Relaxed structures: Gd2SiMoO8

Biaxial strain was applied to Gd2SiMoO8 in the (001) plane. Positive strain is tensile. Indices refer to the conventional cell of the ordered crystal (I-4). The atoms and the rest of the lattice relaxed, so that the only stress is the imposed one.

Gd2SiMoO8 (I-4), -1.5% biaxial strain in the (001) plane, spin-polarized, relaxed in PBEsol (VASP):
{"group": "I-4", "cell": {"a": 4.989, "c": 11.214}, "sites": [["Gd", "2b", 0, 0, 0.5], ["Gd", "2c", 0, 0.5, 0.25], ["Mo", "2a", 0, 0, 0], ["O", "8g", 0.1492, 0.267, 0.0809], ["O", "8g", 0.1566, 0.7288, 0.6672], ["Si", "2d", 0, 0.5, 0.75]]}

Gd2SiMoO8 (I-4), -0.75% biaxial strain in the (001) plane, spin-polarized, relaxed in PBEsol (VASP):
{"group": "I-4", "cell": {"a": 5.027, "c": 11.138}, "sites": [["Gd", "2b", 0, 0, 0.5], ["Gd", "2c", 0, 0.5, 0.25], ["Mo", "2a", 0, 0, 0], ["O", "8g", 0.1491, 0.2659, 0.0809], ["O", "8g", 0.1561, 0.7284, 0.6672], ["Si", "2d", 0, 0.5, 0.75]]}

Gd2SiMoO8 (I-4), +0.75% biaxial strain in the (001) plane, spin-polarized, relaxed in PBEsol (VASP):
{"group": "I-4", "cell": {"a": 5.103, "c": 10.992}, "sites": [["Gd", "2b", 0, 0, 0.5], ["Gd", "2c", 0, 0.5, 0.25], ["Mo", "2a", 0, 0, 0], ["O", "8g", 0.1482, 0.2637, 0.0812], ["O", "8g", 0.1547, 0.7277, 0.667], ["Si", "2d", 0, 0.5, 0.75]]}

Gd2SiMoO8 (I-4), +1.5% biaxial strain in the (001) plane, spin-polarized, relaxed in PBEsol (VASP):
{"group": "I-4", "cell": {"a": 5.141, "c": 10.923}, "sites": [["Gd", "2b", 0, 0, 0.5], ["Gd", "2c", 0, 0.5, 0.25], ["Mo", "2a", 0, 0, 0], ["O", "8g", 0.1475, 0.2626, 0.0814], ["O", "8g", 0.1535, 0.7275, 0.6669], ["Si", "2d", 0, 0.5, 0.75]]}

Gd2SiMoO8 (I-4), +1.5% biaxial strain in the (001) plane, other dimensions held, spin-polarized, relaxed in PBEsol (VASP):
{"group": "I-4", "cell": {"a": 5.141, "c": 11.062}, "sites": [["Gd", "2b", 0, 0, 0.5], ["Gd", "2c", 0, 0.5, 0.25], ["Mo", "2a", 0, 0, 0], ["O", "8g", 0.1461, 0.2632, 0.0806], ["O", "8g", 0.1524, 0.7284, 0.6676], ["Si", "2d", 0, 0.5, 0.75]]}
